Relaxed structures: HfPdNiAl

The crystal structure of HfPdNiAl was changed from P-3m1 to F-43m, P-6m2 or P63mc. The composition was held, and the atoms and the lattice relaxed within each structure's symmetry.

HfPdNiAl (P-3m1), relaxed in PBEsol (VASP):
{"group": "P-3m1", "cell": {"a": 4.146, "c": 8.215}, "sites": [["Al", "1a", 0, 0, 0], ["Al", "1b", 0, 0, 0.5], ["Hf", "2d", "1/3", "2/3", 0.2343], ["Ni", "2d", "1/3", "2/3", 0.9211], ["Pd", "2d", "1/3", "2/3", 0.5941]]}

HfPdNiAl (P-3m1), relaxed in LDA (GPAW):
{"group": "P-3m1", "cell": {"a": 4.111, "c": 8.151}, "sites": [["Al", "1a", 0, 0, 0], ["Al", "1b", 0, 0, 0.5], ["Hf", "2d", "1/3", "2/3", 0.2337], ["Ni", "2d", "1/3", "2/3", 0.9209], ["Pd", "2d", "1/3", "2/3", 0.5942]]}

HfPdNiAl (P-3m1), relaxed in optPBE-vdW (VASP):
{"group": "P-3m1", "cell": {"a": 4.192, "c": 8.381}, "sites": [["Al", "1a", 0, 0, 0], ["Al", "1b", 0, 0, 0.5], ["Hf", "2d", "1/3", "2/3", 0.2332], ["Ni", "2d", "1/3", "2/3", 0.9209], ["Pd", "2d", "1/3", "2/3", 0.5952]]}

HfPdNiAl (P-3m1), relaxed in rSCAN (VASP):
{"group": "P-3m1", "cell": {"a": 4.149, "c": 8.296}, "sites": [["Al", "1a", 0, 0, 0], ["Al", "1b", 0, 0, 0.5], ["Hf", "2d", "1/3", "2/3", 0.2329], ["Ni", "2d", "1/3", "2/3", 0.9223], ["Pd", "2d", "1/3", "2/3", 0.5946]]}

HfPdNiAl (F-43m), relaxed in PBEsol (VASP):
{"group": "F-43m", "cell": {"a": 6.198}, "sites": [["Al", "4b", 0, 0, 0.5], ["Hf", "4a", 0, 0, 0], ["Ni", "4c", 0.25, 0.25, 0.25], ["Pd", "4d", 0.25, 0.25, 0.75]]}

HfPdNiAl (F-43m), relaxed in LDA (GPAW):
{"group": "F-43m", "cell": {"a": 6.15}, "sites": [["Al", "4b", 0, 0, 0.5], ["Hf", "4a", 0, 0, 0], ["Ni", "4c", 0.25, 0.25, 0.25], ["Pd", "4d", 0.25, 0.25, 0.75]]}

HfPdNiAl (F-43m), relaxed in rSCAN (VASP):
{"group": "F-43m", "cell": {"a": 6.222}, "sites": [["Al", "4b", 0, 0, 0.5], ["Hf", "4a", 0, 0, 0], ["Ni", "4c", 0.25, 0.25, 0.25], ["Pd", "4d", 0.25, 0.25, 0.75]]}

HfPdNiAl (P-6m2), relaxed in PBEsol (VASP):
{"group": "P-6m2", "cell": {"a": 4.143, "c": 8.236}, "sites": [["Al", "2i", "2/3", "1/3", 0.2685], ["Hf", "1a", 0, 0, 0], ["Hf", "1d", "1/3", "2/3", 0.5], ["Ni", "2g", 0, 0, 0.3404], ["Pd", "2h", "1/3", "2/3", 0.1677]]}

HfPdNiAl (P-6m2), relaxed in LDA (GPAW):
{"group": "P-6m2", "cell": {"a": 4.109, "c": 8.17}, "sites": [["Al", "2i", "2/3", "1/3", 0.269], ["Hf", "1a", 0, 0, 0], ["Hf", "1d", "1/3", "2/3", 0.5], ["Ni", "2g", 0, 0, 0.3407], ["Pd", "2h", "1/3", "2/3", 0.1676]]}

HfPdNiAl (P-6m2), relaxed in rSCAN (VASP):
{"group": "P-6m2", "cell": {"a": 4.15, "c": 8.301}, "sites": [["Al", "2i", "2/3", "1/3", 0.269], ["Hf", "1a", 0, 0, 0], ["Hf", "1d", "1/3", "2/3", 0.5], ["Ni", "2g", 0, 0, 0.3407], ["Pd", "2h", "1/3", "2/3", 0.1681]]}

HfPdNiAl (P63mc), relaxed in PBEsol (VASP):
{"group": "P6_3mc", "cell": {"a": 4.149, "c": 8.201}, "sites": [["Al", "2a", 0, 0, 0.264], ["Hf", "2b", "1/3", "2/3", 0.0004], ["Ni", "2b", "1/3", "2/3", 0.335], ["Pd", "2b", "1/3", "2/3", 0.6633]]}

HfPdNiAl (P63mc), relaxed in LDA (GPAW):
{"group": "P6_3mc", "cell": {"a": 4.116, "c": 8.134}, "sites": [["Al", "2a", 0, 0, 0.2644], ["Hf", "2b", "1/3", "2/3", 0.0002], ["Ni", "2b", "1/3", "2/3", 0.3351], ["Pd", "2b", "1/3", "2/3", 0.663]]}

HfPdNiAl (P63mc), relaxed in optPBE-vdW (VASP):
{"group": "P6_3mc", "cell": {"a": 4.197, "c": 8.358}, "sites": [["Al", "2a", 0, 0, 0.2646], ["Hf", "2b", "1/3", "2/3", 0.9996], ["Ni", "2b", "1/3", "2/3", 0.3357], ["Pd", "2b", "1/3", "2/3", 0.6629]]}

HfPdNiAl (P63mc), relaxed in rSCAN (VASP):
{"group": "P6_3mc", "cell": {"a": 4.157, "c": 8.265}, "sites": [["Al", "2a", 0, 0, 0.2647], ["Hf", "2b", "1/3", "2/3", 0.0001], ["Ni", "2b", "1/3", "2/3", 0.3342], ["Pd", "2b", "1/3", "2/3", 0.6637]]}
